Relaxed structures: In2GaAl2Sb5

Shear strain was applied to In2GaAl2Sb5 between [010] and [100]. The strain is the decrease of the right angle between them, in hundredths of a radian. Indices refer to the conventional cell of the ordered crystal (Imm2). Only the atoms relaxed in the strained cells.

In2GaAl2Sb5 (Imm2), +1.5% shear strain between [010] and [100], relaxed in PBE (VASP):
{"group": "C2", "cell": {"a": 22.991, "b": 6.36, "c": 4.525, "beta": 100.49}, "sites": [["Al", "4c", 0.0948, 0.4994, 0.5942], ["Ga", "2a", 0, 0.9973, 0], ["In", "4c", 0.1971, 0.0012, 0.1966], ["Sb", "2b", 0, 0.2383, 0.5], ["Sb", "4c", 0.0944, 0.7374, 0.0937], ["Sb", "4c", 0.1947, 0.2692, 0.6943]]}

In2GaAl2Sb5 (Imm2), +3% shear strain between [010] and [100], relaxed in PBE (VASP):
{"group": "C2", "cell": {"a": 22.926, "b": 6.36, "c": 4.526, "beta": 99.66}, "sites": [["Al", "4c", 0.0948, 0.4994, 0.5934], ["Ga", "2a", 0, 0.9974, 0], ["In", "4c", 0.1971, 0.0012, 0.1965], ["Sb", "2b", 0, 0.2383, 0.5], ["Sb", "4c", 0.0944, 0.7373, 0.0928], ["Sb", "4c", 0.1947, 0.2693, 0.6943]]}

In2GaAl2Sb5 (Imm2), +4.5% shear strain between [010] and [100], relaxed in PBE (VASP):
{"group": "C2", "cell": {"a": 22.863, "b": 6.36, "c": 4.526, "beta": 98.83}, "sites": [["Al", "4c", 0.0948, 0.4994, 0.5927], ["Ga", "2a", 0, 0.9975, 0], ["In", "4c", 0.1971, 0.0011, 0.1959], ["Sb", "2b", 0, 0.2383, 0.5], ["Sb", "4c", 0.0944, 0.7373, 0.0921], ["Sb", "4c", 0.1947, 0.2693, 0.6938]]}
